Computed properties of Pb3HfZr2O9 (P3m1)

The starting structure is that of Pb3Zr2TiO9 (P3m1), with Ti replaced by Hf.

VASP relaxed the cell in PBEsol, with PBE PAW potentials (O, Zr_sv, Hf_pv, Pb_d), a 520 eV cutoff, Gaussian smearing of 0.02 eV. That geometry also served for the hybrid HSE06@PBE (GPAW). A copy was also relaxed with the machine-learned potential SevenNet-l3i5.

Computing times, on virtual CPUs of a shared Intel Xeon server
Method | k-points | One run
PBEsol (VASP) | 5×5×3 | not given
LAK (VASP) | 5×5×3 | not given
HSE06@PBE (GPAW) | 3×3×2 | 3.9 min on 6 CPUs
SevenNet-l3i5 | n/a | under 1 s on 1 CPU
One run is the wall time to compute the 15-atom cell from scratch, at fixed geometry with those k-points, plus any analysis of its bands, orbitals and charges, which differs between methods.

Spin-orbit coupling is left out of the properties listed below, though the crystal holds Pb. A static permittivity above about 25 can be sensitive to the pseudopotential for Hf. Programs then differ by 10 to 40%, and two that agree can share an error.

{"space_group": "P3m1 (No. 156)", "abc_angstrom": [5.852, 5.852, 7.276], "angles": [90, 90, 120], "sites": [["O", "3d", 0.5074, 0.0148, 0.4836], ["O", "3d", 0.3163, 0.1581, 0.8183], ["O", "3d", 0.1759, 0.3518, 0.1528], ["Zr", "1c", 0.6667, 0.3333, 0.6829], ["Zr", "1a", 0, 0, 0.0187], ["Hf", "1b", 0.3333, 0.6667, 0.3488], ["Pb", "1b", 0.3333, 0.6667, 0.8997], ["Pb", "1c", 0.6667, 0.3333, 0.2344], ["Pb", "1a", 0, 0, 0.5671]]}

Property | Method and value
Band gap (eV) | PBEsol gives 2.98, HSE06@PBE gives 4.10
Formation energy (eV/atom) | PBEsol gives −2.602, SevenNet-l3i5 gives −2.481
Volume per atom (Å³) | PBEsol gives 14.38, SevenNet-l3i5 gives 15.08
Mean static permittivity | PBEsol gives 48.9

In PBEsol the gap is direct; the valence edge is mainly O p and Pb s; the conduction edge is mainly Pb p.

At 0 K, PBEsol finds no imaginary vibration at the zone centre.